SrCaTe6 (P-4)

SrCaTe6 was built from SrS3 (P-421m) by replacing 50% of the Sr by Ca in an ordered pattern, then replacing S by Te.

Method
The geometry is from r2SCAN (our DFT code, 500 eV cutoff) under symmetry constraints. Single-point runs followed with the hybrid HSE06 (our DFT code). Values from PBEsol (our DFT code) follow a separate relaxation.

Computing times, on virtual CPUs of a shared Intel Xeon server
Method | k-points | One run
r2SCAN (our DFT code) | 4×4×7 | 2.8 min on 1 CPU
PBEsol (our DFT code) | 4×4×7 | 86 s on 1 CPU
r2SCAN+SOC (our DFT code) | 4×4×7 | 2.7 min on 2 CPUs
TASK (VASP) | 4×4×7 | not given
HSE06 (our DFT code) | 2×2×4 | 2.1 min on 1 CPU
HISS+SOC (our DFT code) | 2×2×4 | 6.7 min on 4 CPUs
One run is the wall time to compute the 8-atom cell from scratch, at fixed geometry with those k-points, plus any analysis of its bands, orbitals and charges, which differs between methods.

Spin-orbit coupling is left out of the properties listed below, though the crystal holds Te.

Properties
Band gap (eV): r2SCAN gives 0.78, HSE06 gives 1.15, PBEsol gives 0.48
Formation energy (eV/atom): r2SCAN gives −0.852, PBEsol gives −0.755
Volume per atom (Å³): r2SCAN gives 32.62, PBEsol gives 30.39
Bulk modulus (GPa): PBEsol gives 37
Harmonic-mean electron mass (m_e): r2SCAN gives 0.320, PBEsol gives 0.171
Harmonic-mean hole mass (m_e): r2SCAN gives 0.66, PBEsol gives 0.59

In r2SCAN the gap is indirect; the valence edge is mainly Te p; the conduction edge is mainly Te p. Local-orbital AM05 in the program SIESTA disagrees on the harmonic-mean hole mass, giving 0.27 m_e. r2SCAN+SOC in our DFT code disagrees on the harmonic-mean hole mass, giving 0.86 m_e.

Stability
At 0 K, r2SCAN finds no imaginary vibration at the zone centre, though the machine-learned potential PET-OMat-S finds almost no stiffness against one strain.

Structure
The crystal is tetragonal (P-4). Its primitive cell in fractional coordinates:
a, b, c = 7.865, 7.865, 4.219 Å; α, β, γ = 90°, 90°, 90°
Te 0.5 0 0.1274
Te 0 0.5 0.8726
Te 0.2878 0.2016 0.5114
Te 0.2016 0.7122 0.4886
Te 0.7122 0.7984 0.5114
Te 0.7984 0.2878 0.4886
Ca 0 0 0
Sr 0.5 0.5 0